Magnetic moments of Mn3Ag2Ge3 (Pn-3m)

The starting structure is that of Li3Ag2Ge3 (Pn-3m), with Li replaced by Mn.

Method
VASP relaxed the atoms and the lattice in PBE, with PBE PAW potentials (Mn_pv, Ge_d, Ag), a 520 eV cutoff, Gaussian smearing of 0.1 eV and 4×4×4 k-points along the computed cell's own vectors. The spins are collinear and spin–orbit coupling is left out, so no moment has an orbital part. An atom's moment is the part within a sphere round it, so the atoms' moments needn't add up to the cell's. In a test, such moments on V to Ni lay typically 0.2 to 0.4 μB from measured ordered moments. In a test, a search of spin orders like the one below ended with antiparallel spins for three in four known antiferromagnets, and with parallel ones for seven in eight ferromagnets.

Computing times, on virtual CPUs of a shared Intel Xeon server
Method | k-points | Work | Runs | Total CPU time
PBE (VASP) | 4×4×4 | 1 cell of 16 atoms, relaxed | 9 | 1.7 h
A total includes any relaxation, mostly from another method's geometry, and further runs for band edges, spin states, other properties or references, whose cells and meshes can differ.

A machine-learned potential finds that the relaxed structure, once disturbed, distorts and gains about 63 meV per atom or more. The PBE formation energy is against the pure elements, each relaxed by the same method, and has no fitted corrections. In a test on known compounds, such values lay typically 0.05 eV per atom from measured enthalpies, and over 0.18 in one case of ten.

Structure
The crystal is cubic, Pn-3m (No. 224, origin choice 1), with a = 6.353 Å. These and the sites are of the conventional cell, and the computed one has 16 atoms.

Element | Site | Position | Spin moment in PBE (μB)
Mn | 2a | 0, 0, 0 | −3.46
Mn | 4c | 1/4, 1/4, 3/4 | 3.20
Ge | 6d | 0, 0, 1/2 | −0.04
Ag | 4b | 1/4, 1/4, 1/4 | 0.00

Results
Net spin moment of the 16-atom cell: PBE gives 5.89 μB
Formation energy: PBE gives 0.281 eV/atom
Volume: PBE gives 16.03 Å³ per atom

In PBE the state given has antiparallel spins that don't cancel, and no gap or one of under 0.1 eV. Its spins started with sizes of 4 μB on Mn. The crystal was first relaxed from a start with parallel spins, and two other patterns of signs were then tried at that geometry. The lower lay 128 meV per atom of Mn below the first state, so it was relaxed in its turn and is the one given. The first had parallel spins, with a net moment of 21.60 μB for this cell. An order that wasn't tried may lie lower. The relaxation kept the symmetry of the atoms and their starting spins. Any distortions of under 0.02 Å were then averaged out.

As the formation energy is positive, the crystal is unstable against its elements in this method.